PtNiGe (Amm2)

PtNiGe was built from PdNiGe (Amm2; itself made from Pd2Ge by substitution) by replacing Pd by Pt.

Method
PBE: plane-wave DFT (VASP), gave the structure
MACE-MPA-0: machine-learned potential, relaxed for itself
r2SCAN: meta-GGA DFT (VASP), relaxed for itself
PBEsol: plane-wave DFT (GPAW), relaxed for itself

Computing times, on virtual CPUs of a shared server
Method | k-points | One run
PBE (VASP) | 10×6×6 | not given
PBEsol (GPAW) | 10×6×6 | 3.2 min on 6 CPUs
r2SCAN (VASP) | 10×6×6 | not given
MACE-MPA-0 | n/a | under 1 s on 1 CPU
One run is the wall time to compute the 9-atom cell from scratch, at fixed geometry with those k-points, plus any analysis of its bands, orbitals and charges, which differs between methods.

The density of states is a broadened average over interpolated bands, and can be 20% or more from the value at the Fermi level itself. The properties listed below are for a state with no moment on Ni.

Structure
data_PtNiGe
_symmetry_space_group_name_H-M 'Amm2'
_symmetry_Int_Tables_number 38
_cell_length_a 3.532
_cell_length_b 11.032
_cell_length_c 6.532
_cell_angle_alpha 90
_cell_angle_beta 90
_cell_angle_gamma 90
loop_
_atom_site_label
_atom_site_fract_x
_atom_site_fract_y
_atom_site_fract_z
Ni1 0.5 0 0.3831
Ni2 0 0.1296 0.1327
Ge1 0 0.1677 0.4886
Ge2 0.5 0 0.0184
Pt1 0.5 0.296 0.313
Pt2 0 0 0.7299

Stability
At 0 K, MACE-MPA-0 finds no imaginary vibration in a supercell of 72 atoms.

Properties
Method | Formation energy (eV/atom) | Volume per atom (Å³) | Bulk modulus (GPa) | Density of states at E_F (states/eV per atom)
PBE | −0.329 | 14.14 | n/a | 0.28
MACE-MPA-0 | −0.337 | 14.11 | 168 | n/a
r2SCAN | −0.327 | 13.77 | n/a | 0.26
PBEsol | −0.371 | 13.57 | n/a | 0.27

It has no band gap in PBE, and the states at the Fermi level are mainly Ni d and Pt d.